Tetragonal WNb2MoO10 from first principles

WNb2MoO10 was built from WV2MoO10 (P-4; itself made from VMoO5 by substitution) by replacing V by Nb.

How was it computed?
PBEsol: plane-wave DFT (VASP), gave the structure
CHGNet 0.3.0: machine-learned potential, relaxed for itself
LAK: meta-GGA DFT (VASP), relaxed for itself

Computing times, on virtual CPUs of a shared Intel Xeon server
Method | k-points | One run
PBEsol (VASP) | 5×5×8 | 2.5 min on 2 CPUs
LAK (VASP) | 5×5×8 | 2.5 min on 8 CPUs
HSE06 (VASP) | 3×3×4 | 6.6 min on 16 CPUs
CHGNet 0.3.0 | n/a | under 1 s on 1 CPU
One run is the wall time to compute the 14-atom cell from scratch, at fixed geometry with those k-points, plus any analysis of its bands, orbitals and charges, which differs between methods.

The density of states is a broadened average over interpolated bands, and can be 20% or more from the value at the Fermi level itself.

Where are the atoms?
data_WNb2MoO10
_symmetry_space_group_name_H-M 'P-4m2'
_symmetry_Int_Tables_number 115
_cell_length_a 7.026
_cell_length_b 7.026
_cell_length_c 3.958
_cell_angle_alpha 90
_cell_angle_beta 90
_cell_angle_gamma 90
loop_
_atom_site_label
_atom_site_fract_x
_atom_site_fract_y
_atom_site_fract_z
O1 0.2162 0 0.2551
O2 0.5 0.2865 0.2493
O3 0 0.5 0.2635
Nb1 0.5 0 0.1999
Mo1 0 0 0.5
W1 0.5 0.5 0.5

What does the calculation predict?
Property | Method and value
Formation energy (eV/atom) | PBEsol gives −2.337
Volume per atom (Å³) | PBEsol gives 13.96, CHGNet 0.3.0 gives 15.02, LAK gives 14.45
Bulk modulus (GPa) | CHGNet 0.3.0 gives 52
Density of states within 0.4 eV of E_F (states/eV per atom) | PBEsol gives 0.29, LAK gives 0.30

It has no band gap in PBEsol, and the states at the Fermi level are mainly Nb d and Mo d.

What is known of its stability?
At 0 K, CHGNet 0.3.0 finds it unstable, with imaginary vibration at the zone centre (down to 34i cm⁻¹).